Crystal record: MnRe2FeB4 (Pm)

MnRe2FeB4 was derived from Mn3FeB4 (Pm) by replacing 66.7% of the Mn by Re in an ordered pattern.

r2SCAN: meta-GGA DFT, gave the structure
HSE06: hybrid DFT, relaxed for itself
PBEsol: plane-wave DFT, relaxed for itself

Computing times, on virtual CPUs of a shared AMD EPYC server
Method | k-points | One run
r2SCAN | 9×12×7 | 3.9 min on 1 CPU
PBEsol | 9×12×7 | 3.2 min on 1 CPU
HSE06 | 7×10×6 | 91 s on 8 CPUs
PBEsol+DMFT (w2dynamics) | 12×8×6 | not given
One run is the wall time to compute the 8-atom cell from scratch, at fixed geometry with those k-points, plus any analysis of its bands, orbitals and charges, which differs between methods. DMFT's k-points and times are for primitive cells, which can have fewer atoms, and one run covers its bands and all the iterations of its loop.

r2SCAN tends to overstate a metal's moments. The formation energy's elemental references include antiferromagnetic fcc Mn. HSE06 tends to make a metal's bands too wide and its moments too large, so a GGA is often nearer to measurement. Bulk MnRe2FeB4 was computed with parallel spins. At its relaxed geometry under PBEsol, the lower of two antiparallel starts ends within 15 meV per magnetic atom, so the true order is left open. That test may not hold for r2SCAN, which finds much larger moments.

Monoclinic, Pm (No. 6), with a = 4.278 Å, b = 3.021 Å, c = 5.715 Å, β = 90.0°
B 1a (0.502, 0, 0.859), 1a (0.244, 0, 0.361), 1b (0.722, 1/2, 0.792), 1b (0.021, 1/2, 0.293)
Re 1a (0.008, 0, 0.003), 1a (0.740, 0, 0.500)
Mn 1b (0.502, 1/2, 0.144)
Fe 1b (0.243, 1/2, 0.642)

Property | Method and value
Formation energy (eV/atom) | r2SCAN gives −0.280, PBEsol gives −0.347
Spin moment per atom (μB) | r2SCAN gives 0.66, HSE06 gives 0.85, PBEsol gives 0.37
Volume per atom (Å³) | r2SCAN gives 9.23, PBEsol gives 8.94
Bulk modulus (GPa) | PBEsol gives 329

It has no band gap in r2SCAN, and the states at the Fermi level are mainly Re d, Fe d and Mn d. It has none in HSE06 either. Dynamical mean-field theory (PBEsol+DMFT in w2dynamics; U = 6.6 eV and J = 0.82 eV on Fe d; U = 6 eV and J = 0.76 eV on Mn d) describes the paramagnet at 600 K. Such results depend on U and J. The paramagnet is a bad metal, in which d electrons of Mn scatter too strongly to form quasiparticles, so it has no mass enhancement. It has unscreened d moments of up to 1.6 μB.

At 0 K, r2SCAN finds no imaginary vibration at the zone centre. Its r2SCAN energy of mixing from Mn3FeB4 and Re3FeB4 in the Pm structure is −13 meV/atom.